NbRuCoNi (Pmmm)

The starting structure is that of NbCo3 (Pm-3m), with 1/3 of the Co replaced by Ni and 1/3 of the Co replaced by Ru in one ordered arrangement.

PBEsol: plane-wave DFT (VASP), gave the structure
PET-OMat-S: machine-learned potential, relaxed for itself
r2SCAN: meta-GGA DFT (Quantum ESPRESSO), at the PBEsol geometry

Computing times, on virtual CPUs of a shared server
Method | k-points | One run
PBEsol (VASP) | 9×10×9 | not given
r2SCAN (Quantum ESPRESSO) | 9×10×9 | 6.5 min on 16 CPUs
PET-OMat-S | n/a | under 1 s on 1 CPU
One run is the wall time to compute the 4-atom cell from scratch, at fixed geometry with those k-points, plus any analysis of its bands, orbitals and charges, which differs between methods.

The density of states is a broadened average over interpolated bands, and can be 20% or more from the value at the Fermi level itself. The Fermi velocity is from interpolated bands, which at times puts it 10 to 20% too low. Bulk NbRuCoNi was computed with parallel spins. At its relaxed geometry under PBEsol, the lower of two antiparallel starts ends about 20 meV per magnetic atom higher, and no other order was tried.

The crystal is orthorhombic (Pmmm). Its primitive cell in JSON:
{"lattice_angstrom": [[3.7113, 0.0, 0.0], [0.0, 3.6563, 0.0], [0.0, 0.0, 3.7189]], "species": ["Co", "Ni", "Nb", "Ru"], "fractional": [[0.0, 0.5, 0.5], [0.5, 0.0, 0.5], [0.0, 0.0, 0.0], [0.5, 0.5, 0.0]]}

Property | PBEsol | PET-OMat-S | r2SCAN
Formation energy (eV/atom) | −0.219 | −0.187 | n/a
Spin moment per atom (μB) | 0.21 | n/a | 0.37
Volume per atom (Å³) | 12.62 | 13.18 | n/a
Bulk modulus (GPa) | n/a | 215 | n/a
Density of states at E_F (states/eV per atom) | 0.89 | n/a | 0.56
Mean Fermi velocity (10⁵ m/s) | 3.0 | n/a | 4.3

It has no band gap in PBEsol, and the states at the Fermi level are mainly Co d, Ru d and Ni d. Local-orbital PBE in the program CP2K has no result, as it didn't converge within the allowed steps.

At 0 K, PET-OMat-S finds no imaginary vibration in a supercell of 32 atoms.